Relaxed structures: C10H5FN2

Hydrostatic pressure was applied to C10H5FN2. The atoms and the lattice relaxed at each pressure.

C10H5FN2 (P-1), relaxed in r2SCAN+D3(BJ) (our DFT code) (doubtful: two programs disagree under rVV10):
{"group": "P-1", "cell": {"a": 6.826, "b": 7.069, "c": 8.94, "alpha": 105.4, "beta": 99.69, "gamma": 102.17}, "sites": [["C", "2i", 0.1096, 0.0077, 0.2687], ["C", "2i", 0.1684, 0.5202, 0.2927], ["C", "2i", 0.2405, 0.6525, 0.4469], ["C", "2i", 0.2917, 0.8824, 0.0739], ["C", "2i", 0.3024, 0.0082, 0.2296], ["C", "2i", 0.3111, 0.4889, 0.2016], ["C", "2i", 0.4098, 0.2828, 0.5878], ["C", "2i", 0.452, 0.7516, 0.5105], ["C", "2i", 0.4797, 0.4136, 0.7425], ["C", "2i", 0.4921, 0.1154, 0.328], ["F", "2i", 0.2433, 0.3597, 0.0525], ["H", "2i", 0.0067, 0.442, 0.2417], ["H", "2i", 0.1336, 0.683, 0.5212], ["H", "2i", 0.2476, 0.2043, 0.5454], ["H", "2i", 0.3761, 0.4413, 0.8198], ["H", "2i", 0.379, 0.9029, 0.7253], ["N", "2i", 0.0496, 0.9945, 0.7024], ["N", "2i", 0.2831, 0.7776, 0.948]]}

C10H5FN2 (P-1), relaxed in rVV10 (our DFT code) (doubtful: two programs disagree under rVV10):
{"group": "P-1", "cell": {"a": 6.817, "b": 7.08, "c": 8.928, "alpha": 105.5, "beta": 99.53, "gamma": 102.15}, "sites": [["C", "2i", 0.1064, 0.0073, 0.2683], ["C", "2i", 0.1667, 0.5188, 0.2909], ["C", "2i", 0.2393, 0.6516, 0.4464], ["C", "2i", 0.2893, 0.8811, 0.0713], ["C", "2i", 0.3003, 0.0074, 0.2283], ["C", "2i", 0.3105, 0.4872, 0.1989], ["C", "2i", 0.4087, 0.2837, 0.5894], ["C", "2i", 0.4524, 0.7512, 0.5102], ["C", "2i", 0.479, 0.4153, 0.7453], ["C", "2i", 0.4912, 0.1152, 0.3271], ["F", "2i", 0.2414, 0.3556, 0.0469], ["H", "2i", 0.0038, 0.4405, 0.2399], ["H", "2i", 0.1315, 0.6823, 0.5213], ["H", "2i", 0.2454, 0.2048, 0.5472], ["H", "2i", 0.3744, 0.4434, 0.8233], ["H", "2i", 0.3789, 0.903, 0.727], ["N", "2i", 0.0541, 0.9945, 0.7019], ["N", "2i", 0.2805, 0.7757, 0.9439]]}

C10H5FN2 (P-1), relaxed in LDA (VASP):
{"group": "P-1", "cell": {"a": 6.713, "b": 6.774, "c": 8.657, "alpha": 104.13, "beta": 99.03, "gamma": 103.0}, "sites": [["C", "2i", 0.1083, 0.0104, 0.2694], ["C", "2i", 0.1617, 0.5152, 0.2893], ["C", "2i", 0.2337, 0.6513, 0.4459], ["C", "2i", 0.2893, 0.8758, 0.0693], ["C", "2i", 0.3021, 0.0044, 0.2276], ["C", "2i", 0.3083, 0.4834, 0.1966], ["C", "2i", 0.4099, 0.2808, 0.5909], ["C", "2i", 0.4485, 0.7531, 0.5096], ["C", "2i", 0.4795, 0.4156, 0.7479], ["C", "2i", 0.4958, 0.1108, 0.3269], ["F", "2i", 0.2402, 0.3492, 0.0445], ["H", "2i", 0.0051, 0.5674, 0.7639], ["H", "2i", 0.1235, 0.685, 0.5234], ["H", "2i", 0.2429, 0.1962, 0.5483], ["H", "2i", 0.3704, 0.9098, 0.7284], ["H", "2i", 0.372, 0.4449, 0.8286], ["N", "2i", 0.0532, 0.9851, 0.6994], ["N", "2i", 0.2779, 0.7683, 0.9392]]}

C10H5FN2 (P-1), relaxed in HSE06+D3(BJ) (our DFT code):
{"group": "P-1", "cell": {"a": 6.852, "b": 7.202, "c": 9.007, "alpha": 106.45, "beta": 99.05, "gamma": 102.51}, "sites": [["C", "2i", 0.1116, 0.0088, 0.2702], ["C", "2i", 0.1705, 0.5229, 0.2939], ["C", "2i", 0.2422, 0.6551, 0.4476], ["C", "2i", 0.2916, 0.8817, 0.074], ["C", "2i", 0.3037, 0.0075, 0.2304], ["C", "2i", 0.3122, 0.4901, 0.2027], ["C", "2i", 0.4103, 0.283, 0.587], ["C", "2i", 0.4523, 0.753, 0.5108], ["C", "2i", 0.4797, 0.414, 0.7411], ["C", "2i", 0.4917, 0.1134, 0.3278], ["F", "2i", 0.2454, 0.3621, 0.0545], ["H", "2i", 0.0092, 0.4457, 0.2433], ["H", "2i", 0.1353, 0.6864, 0.5217], ["H", "2i", 0.2484, 0.2059, 0.5447], ["H", "2i", 0.3759, 0.443, 0.818], ["H", "2i", 0.3796, 0.9055, 0.7256], ["N", "2i", 0.0461, 0.9921, 0.7006], ["N", "2i", 0.2804, 0.7778, 0.9479]]}

C10H5FN2 (P-1), at 1.5 GPa, relaxed in r2SCAN+D3(BJ) (our DFT code) (doubtful: two programs disagree under rVV10):
{"group": "P-1", "cell": {"a": 6.59, "b": 6.755, "c": 8.731, "alpha": 103.36, "beta": 101.6, "gamma": 100.72}, "sites": [["C", "2i", 0.1008, 0.0057, 0.2671], ["C", "2i", 0.1531, 0.5184, 0.2852], ["C", "2i", 0.2286, 0.6489, 0.4419], ["C", "2i", 0.2925, 0.8872, 0.0721], ["C", "2i", 0.2993, 0.0124, 0.2281], ["C", "2i", 0.2996, 0.4872, 0.1938], ["C", "2i", 0.411, 0.2873, 0.5908], ["C", "2i", 0.4472, 0.7464, 0.5077], ["C", "2i", 0.484, 0.4164, 0.7483], ["C", "2i", 0.4945, 0.122, 0.3288], ["F", "2i", 0.2284, 0.3592, 0.0421], ["H", "2i", 0.0141, 0.5587, 0.7676], ["H", "2i", 0.1191, 0.6797, 0.5165], ["H", "2i", 0.2434, 0.2096, 0.5466], ["H", "2i", 0.3723, 0.8939, 0.7241], ["H", "2i", 0.3781, 0.4434, 0.8262], ["N", "2i", 0.0627, 0.0017, 0.7026], ["N", "2i", 0.2907, 0.782, 0.9469]]}

C10H5FN2 (P-1), at 1.5 GPa, relaxed in rVV10 (our DFT code) (doubtful: two programs disagree under rVV10):
{"group": "P-1", "cell": {"a": 6.598, "b": 6.801, "c": 8.731, "alpha": 103.48, "beta": 101.53, "gamma": 100.78}, "sites": [["C", "2i", 0.0988, 0.0058, 0.2667], ["C", "2i", 0.1517, 0.517, 0.2828], ["C", "2i", 0.2278, 0.6478, 0.4406], ["C", "2i", 0.2906, 0.887, 0.0703], ["C", "2i", 0.298, 0.0124, 0.2273], ["C", "2i", 0.299, 0.4853, 0.191], ["C", "2i", 0.4102, 0.2888, 0.5925], ["C", "2i", 0.4475, 0.7456, 0.5068], ["C", "2i", 0.484, 0.4185, 0.751], ["C", "2i", 0.4941, 0.1224, 0.3287], ["F", "2i", 0.2262, 0.3549, 0.0364], ["H", "2i", 0.0164, 0.5601, 0.7702], ["H", "2i", 0.1174, 0.6788, 0.5155], ["H", "2i", 0.2418, 0.2107, 0.5483], ["H", "2i", 0.3721, 0.8937, 0.7247], ["H", "2i", 0.3771, 0.4459, 0.8292], ["N", "2i", 0.0654, 0.0007, 0.7019], ["N", "2i", 0.2889, 0.7814, 0.9438]]}

C10H5FN2 (P-1), at 1.5 GPa, relaxed in LDA (VASP):
{"group": "P-1", "cell": {"a": 6.499, "b": 6.539, "c": 8.528, "alpha": 101.18, "beta": 102.48, "gamma": 101.22}, "sites": [["C", "2i", 0.0082, 0.1001, 0.2686], ["C", "2i", 0.0093, 0.2976, 0.2264], ["C", "2i", 0.1177, 0.7118, 0.9322], ["C", "2i", 0.1182, 0.4955, 0.3276], ["C", "2i", 0.252, 0.5536, 0.493], ["C", "2i", 0.2851, 0.4104, 0.5935], ["C", "2i", 0.3526, 0.7734, 0.5585], ["C", "2i", 0.4175, 0.4834, 0.7531], ["C", "2i", 0.4827, 0.2993, 0.1898], ["C", "2i", 0.4861, 0.849, 0.7174], ["F", "2i", 0.3499, 0.2272, 0.0352], ["H", "2i", 0.1006, 0.6319, 0.2723], ["H", "2i", 0.2013, 0.2395, 0.5493], ["H", "2i", 0.3192, 0.8848, 0.4805], ["H", "2i", 0.4323, 0.98, 0.2278], ["H", "2i", 0.4455, 0.3749, 0.8341], ["N", "2i", 0.0072, 0.9359, 0.302], ["N", "2i", 0.2245, 0.7167, 0.0618]]}
